Relaxed structures: BaIrGeO6

In BaIrGeO6, every Ge atom was replaced by Si or Sn. Each began in the structure of BaIrGeO6, and the atoms and the lattice relaxed within its symmetry.

BaIrGeO6 (P312), spin-polarized, not the ground state, relaxed in rev-vdW-DF2 (VASP) (doubtful):
{"group": "P312", "cell": {"a": 5.182, "c": 5.721}, "sites": [["Ba", "1a", 0, 0, 0], ["Ge", "1d", "1/3", "2/3", 0.5], ["Ir", "1f", "2/3", "1/3", 0.5], ["O", "6l", 0.002, 0.3873, 0.6906]]}

BaIrGeO6 (P312), spin-polarized, not the ground state, relaxed in mBEEF (VASP):
{"group": "P312", "cell": {"a": 5.128, "c": 5.764}, "sites": [["Ba", "1a", 0, 0, 0], ["Ge", "1d", "1/3", "2/3", 0.5], ["Ir", "1f", "2/3", "1/3", 0.5], ["O", "6l", 0.0039, 0.3865, 0.6846]]}

BaIrGeO6 (P312), spin-polarized, not the ground state, relaxed in HSEsol (our DFT code):
{"group": "P312", "cell": {"a": 5.062, "c": 5.739}, "sites": [["Ba", "1a", 0, 0, 0], ["Ge", "1d", "1/3", "2/3", 0.5], ["Ir", "1f", "2/3", "1/3", 0.5], ["O", "6l", 0.0027, 0.3835, 0.6834]]}

BaIrGeO6 (P312), spin-polarized, not the ground state, relaxed in HSE06 (our DFT code):
{"group": "P312", "cell": {"a": 5.099, "c": 5.795}, "sites": [["Ba", "1a", 0, 0, 0], ["Ge", "1d", "1/3", "2/3", 0.5], ["Ir", "1f", "2/3", "1/3", 0.5], ["O", "6l", 0.0023, 0.3841, 0.6826]]}

BaIrGeO6 (P312), spin-polarized, not the ground state, relaxed in LDA (SIESTA) (doubtful):
{"group": "P312", "cell": {"a": 5.098, "c": 5.565}, "sites": [["Ba", "1a", 0, 0, 0], ["Ge", "1d", "1/3", "2/3", 0.5], ["Ir", "1f", "2/3", "1/3", 0.5], ["O", "6l", 0.0009, 0.3932, 0.6952]]}

BaIrSiO6 (P312), spin-polarized, relaxed in mBEEF (VASP):
{"group": "P312", "cell": {"a": 4.988, "c": 5.806}, "sites": [["Ba", "1a", 0, 0, 0], ["Ir", "1f", "2/3", "1/3", 0.5], ["O", "6l", 0.0211, 0.394, 0.6762], ["Si", "1d", "1/3", "2/3", 0.5]]}

BaIrSiO6 (P312), spin-polarized, relaxed in HSE06 (our DFT code):
{"group": "P312", "cell": {"a": 4.962, "c": 5.8}, "sites": [["Ba", "1a", 0, 0, 0], ["Ir", "1f", "2/3", "1/3", 0.5], ["O", "6l", 0.0187, 0.3912, 0.6758], ["Si", "1d", "1/3", "2/3", 0.5]]}

BaIrSnO6 (P312), spin-polarized, not the ground state, relaxed in r2SCAN (our DFT code):
{"group": "P312", "cell": {"a": 5.351, "c": 5.736}, "sites": [["Ba", "1a", 0, 0, 0], ["Ir", "1f", "2/3", "1/3", 0.5], ["O", "6l", 0.3906, 0.0192, 0.6925], ["Sn", "1d", "1/3", "2/3", 0.5]]}

BaIrSnO6 (P312), spin-polarized, not the ground state, relaxed in rev-vdW-DF2 (VASP):
{"group": "P312", "cell": {"a": 5.403, "c": 5.659}, "sites": [["Ba", "1a", 0, 0, 0], ["Ir", "1f", "2/3", "1/3", 0.5], ["O", "6l", 0.3908, 0.0193, 0.6977], ["Sn", "1d", "1/3", "2/3", 0.5]]}

BaIrSnO6 (P312), spin-polarized, not the ground state, relaxed in mBEEF (VASP):
{"group": "P312", "cell": {"a": 5.362, "c": 5.764}, "sites": [["Ba", "1a", 0, 0, 0], ["Ir", "1f", "2/3", "1/3", 0.5], ["O", "6l", 0.3913, 0.02, 0.6918], ["Sn", "1d", "1/3", "2/3", 0.5]]}

BaIrSnO6 (P312), spin-polarized, not the ground state, relaxed in HSEsol (our DFT code):
{"group": "P312", "cell": {"a": 5.302, "c": 5.666}, "sites": [["Ba", "1a", 0, 0, 0], ["Ir", "1f", "2/3", "1/3", 0.5], ["O", "6l", 0.3914, 0.0202, 0.6919], ["Sn", "1d", "1/3", "2/3", 0.5]]}

BaIrSnO6 (P312), spin-polarized, not the ground state, relaxed in HSE06 (our DFT code):
{"group": "P312", "cell": {"a": 5.339, "c": 5.731}, "sites": [["Ba", "1a", 0, 0, 0], ["Ir", "1f", "2/3", "1/3", 0.5], ["O", "6l", 0.3919, 0.0203, 0.6907], ["Sn", "1d", "1/3", "2/3", 0.5]]}

BaIrSnO6 (P312), spin-polarized, not the ground state, relaxed in LDA (SIESTA) (doubtful):
{"group": "P312", "cell": {"a": 5.34, "c": 5.48}, "sites": [["Ba", "1a", 0, 0, 0], ["Ir", "1f", "2/3", "1/3", 0.5], ["O", "6l", 0.3937, 0.0229, 0.701], ["Sn", "1d", "1/3", "2/3", 0.5]]}

BaIrSnO6 (P312), held on the lattice of BaIrGeO6, spin-polarized, relaxed in r2SCAN (our DFT code):
{"group": "P312", "cell": {"a": 5.111, "c": 5.805}, "sites": [["Ba", "1a", 0, 0, 0], ["Ir", "1f", "2/3", "1/3", 0.5], ["O", "6l", 0.3825, 0.0175, 0.6954], ["Sn", "1d", "1/3", "2/3", 0.5]]}

BaIrSnO6 (P312), held on the lattice of BaIrGeO6, spin-polarized, relaxed in PBEsol (our DFT code):
{"group": "P312", "cell": {"a": 5.124, "c": 5.71}, "sites": [["Ba", "1a", 0, 0, 0], ["Ir", "1f", "2/3", "1/3", 0.5], ["O", "6l", 0.3833, 0.0186, 0.6989], ["Sn", "1d", "1/3", "2/3", 0.5]]}

BaIrSnO6 (P312), held on the lattice of BaIrGeO6, spin-polarized, relaxed in mBEEF (VASP):
{"group": "P312", "cell": {"a": 5.127, "c": 5.764}, "sites": [["Ba", "1a", 0, 0, 0], ["Ir", "1f", "2/3", "1/3", 0.5], ["O", "6l", 0.384, 0.0181, 0.6966], ["Sn", "1d", "1/3", "2/3", 0.5]]}

BaIrSnO6 (P312), held on the lattice of BaIrGeO6, spin-polarized, relaxed in HSE06 (our DFT code):
{"group": "P312", "cell": {"a": 5.099, "c": 5.795}, "sites": [["Ba", "1a", 0, 0, 0], ["Ir", "1f", "2/3", "1/3", 0.5], ["O", "6l", 0.3836, 0.0186, 0.6938], ["Sn", "1d", "1/3", "2/3", 0.5]]}
